Computed properties of Nb3VAu2 (P-1)

Nb3VAu2 was modelled from Nb2Au (Fmmm) by replacing 25% of the Nb by V in an ordered pattern, then rearranging the V and Nb atoms into a pattern of space group P-1.

We optimised the atoms and lattice with plane-wave r2SCAN in our DFT code, keeping the symmetry. We then ran the hybrid HSE06 (our DFT code) on the result. For comparison we relaxed it with PBEsol (our DFT code) and the machine-learned potential PET-OMAD-S.

Computing times, on virtual CPUs of a shared AMD EPYC server
Method | k-points | One run
r2SCAN (our DFT code) | 6×6×5 | 98 s on 2 CPUs
r2SCAN (VASP) | 6×6×5 | not given
PBEsol (our DFT code) | 6×6×5 | 2 min on 1 CPU
MS-B86bl (VASP) | 6×6×5 | not given
r2SCAN+rVV10 (our DFT code) | 6×6×5 | 69 s on 2 CPUs
HSE06 (our DFT code) | 6×6×5 | 2 min on 8 CPUs
HISS (our DFT code) | 6×6×5 | 2.7 min on 8 CPUs
PET-OMAD-S | n/a | under 1 s on 1 CPU
One run is the wall time to compute the 12-atom cell from scratch, at fixed geometry with those k-points, plus any analysis of its bands, orbitals and charges, which differs between methods.

HSE06 tends to make a metal's bands too wide and its moments too large, so a GGA is often nearer to measurement. The density of states is a broadened average over interpolated bands, and can be 20% or more from the value at the Fermi level itself. The k-mesh alone can make changes of about 3% in the density of states, so its trend here is hardly resolved.

Triclinic, P-1 (No. 2), with a = 5.518 Å, b = 5.522 Å, c = 7.115 Å, α = 76.6°, β = 76.7°, γ = 78.3°
V 2i (0.083, 0.843, 0.151)
Nb 2i (0.587, 0.330, 0.165), 2i (0.417, 0.167, 0.832), 2i (0.084, 0.334, 0.164)
Au 2i (0.242, 0.014, 0.509), 2i (0.248, 0.520, 0.486)

Method | Formation energy (eV/atom) | Volume per atom (Å³) | Bulk modulus (GPa) | Density of states within 0.4 eV of E_F (states/eV per atom)
r2SCAN | −0.109 | 16.89 | n/a | 0.68
HSE06 | n/a | n/a | n/a | 0.52
PBEsol | −0.111 | 16.47 | n/a | 0.71
PET-OMAD-S | −0.082 | 16.49 | 175 | n/a

It has no band gap in r2SCAN, and the states at the Fermi level are mainly Nb d and V d. It has none in HSE06 or HISS either.

At 0 K, PBEsol finds no imaginary vibration at the zone centre. In r2SCAN another ordering, of space group Pm, lies 2 meV/atom lower.